Relaxed structures: Pt3TeSe5

One point defect at a time was put into Pt3TeSe5: Te-on-Se antisite (site 3 of 5); Se vacancy (site 4 of 5); Te-on-Pt antisite (next to 5 Se and 1 Te). The perfect cell has 27 atoms. Its lattice was held, and the atoms relaxed.

A neutral Te-on-Se antisite (site 3 of 5) in Pt3TeSe5 (Cm), 27-atom cell, relaxed in PBE+D3(BJ) (VASP):
27
Lattice="1.0504 0 -8.1343 5.859 -5.7363 0.543 -5.859 -5.7363 -0.543" pbc="T T T"
Pt -4.789 -5.736 -8.66
Pt 1.059 -7.689 -8.094
Pt 1.059 -3.784 -8.094
Se -2.571 -5.736 -7.435
Se 3.272 -7.661 -6.87
Se 3.272 -3.811 -6.87
Se 0.457 -5.736 -6.568
Se 0.444 -9.601 -6.541
Se 0.444 -1.872 -6.541
Pt -3.209 -7.626 -5.856
Pt -3.209 -3.846 -5.856
Pt 2.648 -5.736 -5.304
Se -1.055 -7.644 -4.484
Se -1.055 -3.828 -4.484
Te -3.929 -5.736 -4.167
Se 4.799 -5.736 -3.929
Te 1.985 -7.673 -3.645
Te 1.985 -3.8 -3.645
Pt -1.578 -9.557 -2.867
Pt -1.602 -5.736 -2.884
Pt -1.578 -1.916 -2.867
Te 0.696 -5.736 -1.568
Se 0.609 -9.573 -1.539
Se 0.609 -1.9 -1.539
Se -2.151 -7.65 -1.293
Se -2.151 -3.823 -1.293
Se 3.717 -5.736 -0.751

A neutral Se vacancy (site 4 of 5) in Pt3TeSe5 (Cm), 27-atom cell, relaxed in PBE+D3(BJ) (VASP):
26
Lattice="1.0504 0 -8.1343 5.859 -5.7363 0.543 -5.859 -5.7363 -0.543" pbc="T T T"
Pt -4.795 -5.736 -8.634
Se 3.264 -7.667 -6.864
Se 3.264 -3.806 -6.864
Se 0.526 -9.597 -6.578
Se 0.459 -5.736 -6.609
Se 0.526 -1.876 -6.578
Pt 2.639 -9.561 -5.308
Pt 2.632 -5.736 -5.297
Pt 2.639 -1.912 -5.308
Se -1.077 -7.643 -4.49
Se -1.077 -3.83 -4.49
Te -3.875 -5.736 -4.216
Se 4.783 -5.736 -3.913
Te 1.953 -7.634 -3.593
Te 1.953 -3.839 -3.593
Pt -1.593 -9.553 -2.854
Pt -1.576 -5.736 -2.882
Pt -1.593 -1.92 -2.854
Se 0.661 -5.736 -1.577
Se 0.604 -9.589 -1.518
Se 0.604 -1.883 -1.518
Se -2.134 -7.621 -1.284
Se -2.134 -3.851 -1.284
Se 3.663 -5.736 -0.769
Pt 0.035 -7.662 0.004
Pt 0.035 -3.81 0.004

A neutral Te-on-Pt antisite (next to 5 Se and 1 Te) in Pt3TeSe5 (Cm), 27-atom cell, relaxed in PBE+D3(BJ) (VASP):
27
Lattice="1.0504 0 -8.1343 5.859 -5.7363 0.543 -5.859 -5.7363 -0.543" pbc="T T T"
Pt 1.073 -7.661 -8.104
Pt 1.073 -3.811 -8.104
Se -2.566 -5.736 -7.426
Se 3.262 -7.63 -6.861
Se 3.262 -3.843 -6.861
Se 0.463 -9.585 -6.589
Se 0.434 -5.736 -6.554
Se 0.463 -1.887 -6.589
Pt 2.642 -9.543 -5.319
Pt 2.606 -5.736 -5.286
Pt 2.642 -1.929 -5.319
Se -1.004 -7.847 -4.638
Se -1.004 -3.626 -4.638
Te -4.061 -5.736 -4.262
Se 4.772 -5.736 -3.948
Te 1.941 -7.646 -3.606
Te 1.941 -3.827 -3.606
Te -1.537 -5.736 -2.872
Pt 4.275 -7.621 -2.321
Pt 4.275 -3.851 -2.321
Se 0.626 -9.563 -1.55
Se 0.626 -1.909 -1.55
Se 0.834 -5.736 -1.386
Se -2.199 -7.8 -1.176
Se -2.199 -3.673 -1.176
Se 3.727 -5.736 -0.727
Pt -5.803 -5.736 -0.552
